Relaxed structures: Sc3GaO6

In Sc3GaO6, one Ga atom in 4 (site 1 of 2) was replaced by Zn, Ge or Sn. All runs used one cell of 40 atoms, in which the atoms and the lattice relaxed.

Sc3GaO6 (R-3), relaxed in r2SCAN:
{"group": "R-3", "cell": {"a": 8.773, "c": 10.228}, "sites": [["Ga", "3a", 0, 0, 0], ["Ga", "3b", 0, 0, 0.5], ["O", "18f", 0.0253, 0.2077, 0.4006], ["O", "18f", 0.0272, 0.1867, 0.8791], ["Sc", "18f", 0.0421, 0.2674, 0.2057]]}

Sc3GaO6 (R-3), relaxed in PBEsol:
{"group": "R-3", "cell": {"a": 8.746, "c": 10.205}, "sites": [["Ga", "3a", 0, 0, 0], ["Ga", "3b", 0, 0, 0.5], ["O", "18f", 0.0252, 0.2088, 0.4007], ["O", "18f", 0.0275, 0.187, 0.8782], ["Sc", "18f", 0.0421, 0.2674, 0.2058]]}

Sc3GaO6 (R-3), relaxed in r2SCAN+rVV10:
{"group": "R-3", "cell": {"a": 8.755, "c": 10.199}, "sites": [["Ga", "3a", 0, 0, 0], ["Ga", "3b", 0, 0, 0.5], ["O", "18f", 0.0248, 0.2074, 0.4004], ["O", "18f", 0.0273, 0.1868, 0.8792], ["Sc", "18f", 0.0422, 0.2675, 0.2055]]}

Zn substituting for Ga (site 1 of 2) in Sc3GaO6 (R-3), 1 in 4, spin-polarized, relaxed in r2SCAN:
{"group": "R-3", "cell": {"a": 8.787, "c": 20.474}, "sites": [["Ga", "3b", 0, 0, 0.5], ["Ga", "6c", 0, 0, 0.2501], ["O", "18f", 0.0247, 0.2078, 0.2998], ["O", "18f", 0.0247, 0.2071, 0.7996], ["O", "18f", 0.0271, 0.1861, 0.5605], ["O", "18f", 0.0276, 0.1888, 0.063], ["Sc", "18f", 0.0419, 0.2665, 0.8972], ["Sc", "18f", 0.043, 0.2673, 0.3973], ["Zn", "3a", 0, 0, 0]]}

Zn substituting for Ga (site 1 of 2) in Sc3GaO6 (R-3), 1 in 4, spin-polarized, relaxed in PBEsol:
{"group": "R-3", "cell": {"a": 8.757, "c": 20.43}, "sites": [["Ga", "3b", 0, 0, 0.5], ["Ga", "6c", 0, 0, 0.2501], ["O", "18f", 0.0246, 0.209, 0.2997], ["O", "18f", 0.0246, 0.2083, 0.7995], ["O", "18f", 0.0274, 0.1864, 0.561], ["O", "18f", 0.0279, 0.1889, 0.0635], ["Sc", "18f", 0.0418, 0.2665, 0.8971], ["Sc", "18f", 0.0428, 0.2673, 0.3972], ["Zn", "3a", 0, 0, 0]]}

Zn substituting for Ga (site 1 of 2) in Sc3GaO6 (R-3), 1 in 4, spin-polarized, relaxed in r2SCAN+rVV10:
{"group": "R-3", "cell": {"a": 8.769, "c": 20.411}, "sites": [["Ga", "3b", 0, 0, 0.5], ["Ga", "6c", 0, 0, 0.2501], ["O", "18f", 0.0243, 0.2075, 0.2999], ["O", "18f", 0.0244, 0.2069, 0.7997], ["O", "18f", 0.0272, 0.1863, 0.5604], ["O", "18f", 0.0277, 0.1889, 0.0629], ["Sc", "18f", 0.042, 0.2666, 0.8973], ["Sc", "18f", 0.0431, 0.2674, 0.3974], ["Zn", "3a", 0, 0, 0]]}

Ge substituting for Ga (site 1 of 2) in Sc3GaO6 (R-3), 1 in 4, spin-polarized, relaxed in r2SCAN:
{"group": "R-3", "cell": {"a": 8.778, "c": 20.48}, "sites": [["Ga", "3b", 0, 0, 0.5], ["Ga", "6c", 0, 0, 0.2504], ["Ge", "3a", 0, 0, 0], ["O", "18f", 0.0251, 0.2078, 0.2995], ["O", "18f", 0.0253, 0.2085, 0.7992], ["O", "18f", 0.0264, 0.1823, 0.0581], ["O", "18f", 0.0277, 0.1868, 0.5605], ["Sc", "18f", 0.0425, 0.2696, 0.8966], ["Sc", "18f", 0.0427, 0.2673, 0.3969]]}

Ge substituting for Ga (site 1 of 2) in Sc3GaO6 (R-3), 1 in 4, spin-polarized, relaxed in PBEsol:
{"group": "R-3", "cell": {"a": 8.755, "c": 20.425}, "sites": [["Ga", "3b", 0, 0, 0.5], ["Ga", "6c", 0, 0, 0.2505], ["Ge", "3a", 0, 0, 0], ["O", "18f", 0.0251, 0.2092, 0.2994], ["O", "18f", 0.0255, 0.2095, 0.7991], ["O", "18f", 0.0268, 0.1834, 0.0592], ["O", "18f", 0.0278, 0.1871, 0.5609], ["Sc", "18f", 0.0422, 0.2694, 0.8963], ["Sc", "18f", 0.0427, 0.2674, 0.3969]]}

Ge substituting for Ga (site 1 of 2) in Sc3GaO6 (R-3), 1 in 4, spin-polarized, relaxed in r2SCAN+rVV10:
{"group": "R-3", "cell": {"a": 8.759, "c": 20.417}, "sites": [["Ga", "3b", 0, 0, 0.5], ["Ga", "6c", 0, 0, 0.2505], ["Ge", "3a", 0, 0, 0], ["O", "18f", 0.0247, 0.2075, 0.2995], ["O", "18f", 0.025, 0.2082, 0.7993], ["O", "18f", 0.0265, 0.1824, 0.058], ["O", "18f", 0.0278, 0.187, 0.5605], ["Sc", "18f", 0.0425, 0.2697, 0.8966], ["Sc", "18f", 0.0428, 0.2674, 0.397]]}

Sn substituting for Ga (site 1 of 2) in Sc3GaO6 (R-3), 1 in 4, relaxed in r2SCAN:
{"group": "R-3", "cell": {"a": 8.797, "c": 20.818}, "sites": [["Ga", "3b", 0, 0, 0.5], ["Ga", "6c", 0, 0, 0.2512], ["O", "18f", 0.0247, 0.207, 0.7988], ["O", "18f", 0.0248, 0.2084, 0.2996], ["O", "18f", 0.0256, 0.1855, 0.5597], ["O", "18f", 0.0279, 0.1892, 0.0631], ["Sc", "18f", 0.0423, 0.2725, 0.8938], ["Sc", "18f", 0.0446, 0.2666, 0.3964], ["Sn", "3a", 0, 0, 0]]}

Sn substituting for Ga (site 1 of 2) in Sc3GaO6 (R-3), 1 in 4, relaxed in PBEsol:
{"group": "R-3", "cell": {"a": 8.776, "c": 20.754}, "sites": [["Ga", "3b", 0, 0, 0.5], ["Ga", "6c", 0, 0, 0.2513], ["O", "18f", 0.0245, 0.21, 0.2996], ["O", "18f", 0.0245, 0.2083, 0.7987], ["O", "18f", 0.0254, 0.1854, 0.5603], ["O", "18f", 0.0284, 0.1897, 0.0645], ["Sc", "18f", 0.042, 0.2722, 0.8937], ["Sc", "18f", 0.0448, 0.2669, 0.3965], ["Sn", "3a", 0, 0, 0]]}

Sn substituting for Ga (site 1 of 2) in Sc3GaO6 (R-3), 1 in 4, relaxed in r2SCAN+rVV10:
{"group": "R-3", "cell": {"a": 8.776, "c": 20.766}, "sites": [["Ga", "3b", 0, 0, 0.5], ["Ga", "6c", 0, 0, 0.2512], ["O", "18f", 0.0241, 0.2067, 0.7989], ["O", "18f", 0.0242, 0.2082, 0.2997], ["O", "18f", 0.0258, 0.1856, 0.5597], ["O", "18f", 0.0279, 0.1893, 0.0632], ["Sc", "18f", 0.0424, 0.2725, 0.8939], ["Sc", "18f", 0.0446, 0.2666, 0.3965], ["Sn", "3a", 0, 0, 0]]}
